Relaxed structures: BaMoO4

In BaMoO4, one Mo atom in 4 was replaced by Mg, Fe or Au. All runs used one cell of 24 atoms, in which the atoms and the lattice relaxed.

BaMoO4 (I41/a), relaxed in PBEsol (our DFT code):
{"group": "I4_1/a", "origin": 2, "cell": {"a": 5.575, "c": 12.634}, "sites": [["Ba", "4b", 0, 0.25, 0.625], ["Mo", "4a", 0, 0.25, 0.125], ["O", "16f", 0.1236, 0.4833, 0.2033]]}

Mg substituting for Mo in BaMoO4 (I41/a), 1 in 4, spin-polarized, relaxed in PBEsol (our DFT code):
24
Lattice="-2.4743 -2.8607 6.3439 2.4743 2.8607 6.3439 -5.3022 6.0737 0" pbc="T T T"
O -1.714 0.729 2.185
O -3.99 5.315 2.199
Mo -2.739 5.986 3.25
Mg -2.563 0.088 3.875
O -2.005 4.622 4.138
O -3.474 7.349 4.138
O -1.385 -1.359 4.705
O -3.74 1.535 4.705
O -4.551 4.689 5.143
O -1.011 1.267 5.225
Mo -0.282 -0.159 6.072
Mo -4.844 0.336 6.072
Ba 2.325 2.727 6.433
Ba -2.502 3.171 6.433
O -1.266 5.443 7.009
O -4.213 6.528 7.009
O -1.328 -0.798 7.341
O -3.797 0.974 7.341
O -0.938 2.308 8.529
O -3.964 3.795 8.543
Ba -2.739 5.986 9.387
Ba -2.563 0.088 9.463
O -3.402 4.421 11.487
O -1.64 1.77 11.569

Mg substituting for Mo in BaMoO4 (I41/a), 1 in 4, spin-polarized, relaxed in r2SCAN (VASP) (doubtful):
24
Lattice="-2.5981 -2.8647 6.3116 2.5981 2.8647 6.3116 -5.4813 6.0079 0" pbc="T T T"
O -2.063 0.355 2.142
O -4.083 5.227 2.137
Ba -5.41 3.074 3.188
Mg -2.669 0.07 4.14
O -2.041 4.611 4.054
O -3.583 7.266 4.054
O -1.558 -1.427 4.613
O -3.781 1.567 4.613
O -0.983 1.152 5.077
O -4.597 4.611 5.279
Mo -0.22 -0.217 6.05
Mo -5.119 0.357 6.05
Ba -2.639 3.158 6.297
Ba -2.985 8.719 6.297
O -1.103 5.243 7.062
O -4.521 6.634 7.062
O -1.359 -0.827 7.289
O -3.98 0.967 7.289
O -4.139 3.784 8.448
O -0.678 2.649 8.454
Ba -2.669 0.07 9.452
Mo -5.41 3.074 9.454
O -1.757 1.851 11.388
O -3.625 4.401 11.59

Fe substituting for Mo in BaMoO4 (I41/a), 1 in 4, spin-polarized, relaxed in PBEsol (our DFT code):
24
Lattice="-2.7567 -2.7545 6.3693 2.7567 2.7545 6.3693 -5.515 5.5105 0" pbc="T T T"
O -4.08 4.872 2.185
O -1.554 0.63 2.259
Fe -2.757 0 3.192
Ba 0 2.755 3.201
O -2.128 -1.202 4.127
O -3.386 1.203 4.127
O -2.118 4.187 4.167
O -3.398 6.833 4.167
O -0.613 1.34 5.412
O -4.858 4.189 5.365
Ba -2.787 -2.723 6.369
Ba -2.727 2.724 6.369
Mo -5.489 5.509 6.37
Mo -0.027 5.511 6.37
O -1.37 4.88 7.328
O -4.146 6.141 7.328
O -1.294 -0.641 7.372
O -4.22 0.641 7.372
O -1.204 2.125 8.628
O -4.192 3.394 8.555
Mo -5.515 2.756 9.546
Ba -2.758 5.51 9.538
O -3.414 4.077 11.735
O -2.145 1.415 11.781

Fe substituting for Mo in BaMoO4 (I41/a), 1 in 4, spin-polarized, relaxed in r2SCAN (VASP):
24
Lattice="-2.7789 -2.7769 6.4228 2.7789 2.7769 6.4228 -5.5582 5.5542 0" pbc="T T T"
Ba -0.029 0.028 0
O -4.105 4.92 2.21
O -1.567 0.626 2.28
Fe -2.779 0 3.219
Ba 0 2.777 3.228
O -2.155 -1.212 4.159
O -3.403 1.212 4.159
O -2.144 4.228 4.196
O -3.414 6.881 4.196
O -4.909 4.229 5.416
O -0.609 1.344 5.464
Ba -2.75 2.749 6.423
Mo -5.534 5.552 6.423
Mo -0.025 5.556 6.423
O -1.299 -0.637 7.428
O -4.259 0.637 7.428
O -1.372 4.931 7.383
O -4.186 6.177 7.383
O -4.232 3.411 8.633
O -1.213 2.152 8.703
Mo -5.558 2.777 9.626
Ba -2.779 5.554 9.616
O -3.428 4.102 11.839
O -2.17 1.433 11.887

Fe substituting for Mo in BaMoO4 (I41/a), 1 in 4, spin-polarized, relaxed in HSE06 (our DFT code):
24
Lattice="-2.7784 -2.778 6.4545 2.7784 2.778 6.4545 -5.5598 5.5589 0" pbc="T T T"
O -4.103 4.944 2.238
O -1.576 0.603 2.314
Fe -2.779 0.001 3.235
Ba -0.001 2.779 3.249
O -2.178 -1.202 4.156
O -3.38 1.203 4.156
O -2.165 4.235 4.2
O -3.396 6.881 4.2
O -0.595 1.341 5.508
O -4.935 4.239 5.457
Ba -2.747 2.759 6.455
Ba 2.746 2.799 6.455
Mo -5.541 5.556 6.454
Mo -0.02 5.56 6.454
O -1.3 -0.621 7.445
O -4.258 0.623 7.445
O -1.363 4.957 7.407
O -4.199 6.159 7.407
O -4.237 3.394 8.693
O -1.204 2.176 8.769
Mo -5.559 2.78 9.674
Ba -2.781 5.558 9.661
O -3.405 4.099 11.911
O -2.185 1.438 11.963

Au substituting for Mo in BaMoO4 (I41/a), 1 in 4, spin-polarized, relaxed in PBEsol (our DFT code):
24
Lattice="-2.7271 -2.7703 6.3552 2.7271 2.7703 6.3552 -5.5453 5.6317 0" pbc="T T T"
Mo -2.716 2.772 0.02
O -3.978 4.813 2.135
O -0.909 0.237 2.757
Mo -2.795 5.609 3.185
Ba -0.023 2.793 3.317
O -2.958 1.873 3.511
O -2.013 4.418 4.236
O -3.578 6.8 4.236
O -5.892 1.362 5.319
O -5.153 4.315 5.319
O -0.825 1.405 5.546
Ba -8.109 2.8 6.321
Ba -2.936 2.877 6.321
Mo -0.057 0.044 6.375
O -1.43 4.922 7.19
O -4.161 6.295 7.19
O -1.304 -0.601 7.455
O -4.196 0.646 7.455
O -4.34 3.634 8.491
O -1.864 2.579 9.112
Ba -2.795 5.609 9.413
Au -0.023 2.793 9.495
O 0.185 0.943 9.866
O -1.948 1.411 11.902

Au substituting for Mo in BaMoO4 (I41/a), 1 in 4, spin-polarized, relaxed in r2SCAN (VASP):
24
Lattice="-2.7429 -2.7988 6.3997 2.7429 2.7988 6.3997 -5.5817 5.6938 0" pbc="T T T"
O -3.991 4.866 2.168
O -0.916 0.222 2.764
Mo -2.815 5.67 3.22
Ba -0.024 2.823 3.346
O -2.939 1.891 3.504
O -2.025 4.482 4.273
O -3.605 6.858 4.273
O -5.898 1.37 5.357
O -5.217 4.372 5.357
O -0.838 1.412 5.601
Mo -5.461 0.008 6.421
Mo -0.072 0.04 6.421
Ba -8.157 2.819 6.375
Ba -2.959 2.923 6.375
O -1.427 5.001 7.234
O -4.203 6.338 7.234
O -1.315 -0.609 7.505
O -4.218 0.657 7.505
O -4.381 3.675 8.567
O -1.875 2.625 9.164
Au -0.024 2.823 9.546
Ba -2.815 5.67 9.479
O 0.148 0.956 9.903
O -1.953 1.435 12.001

Au substituting for Mo in BaMoO4 (I41/a), 1 in 4, spin-polarized, relaxed in HSE06 (our DFT code):
24
Lattice="-2.7953 -2.8078 6.546 2.7953 2.8078 6.546 -5.592 5.6174 0" pbc="T T T"
Ba -5.481 5.401 0.212
O -3.969 4.845 2.415
O -0.921 0.146 2.727
O -2.88 1.911 3.21
Ba 0 2.808 3.403
Mo -2.796 5.617 3.456
O -2.036 4.398 4.479
O -3.557 6.836 4.479
O -5.884 1.312 5.467
O -5.3 4.306 5.467
O -0.9 1.389 5.764
Mo -5.419 0.009 6.553
Mo -0.172 -0.008 6.553
Ba -2.907 3.025 6.758
O -1.29 5.13 7.408
O -4.303 6.104 7.408
O -1.404 -0.694 7.593
O -4.188 0.695 7.593
O -4.419 3.581 8.961
O -1.875 2.662 9.273
Au 0 2.808 9.565
Ba -2.796 5.617 9.747
O 0.084 0.898 9.756
O -1.896 1.419 12.31
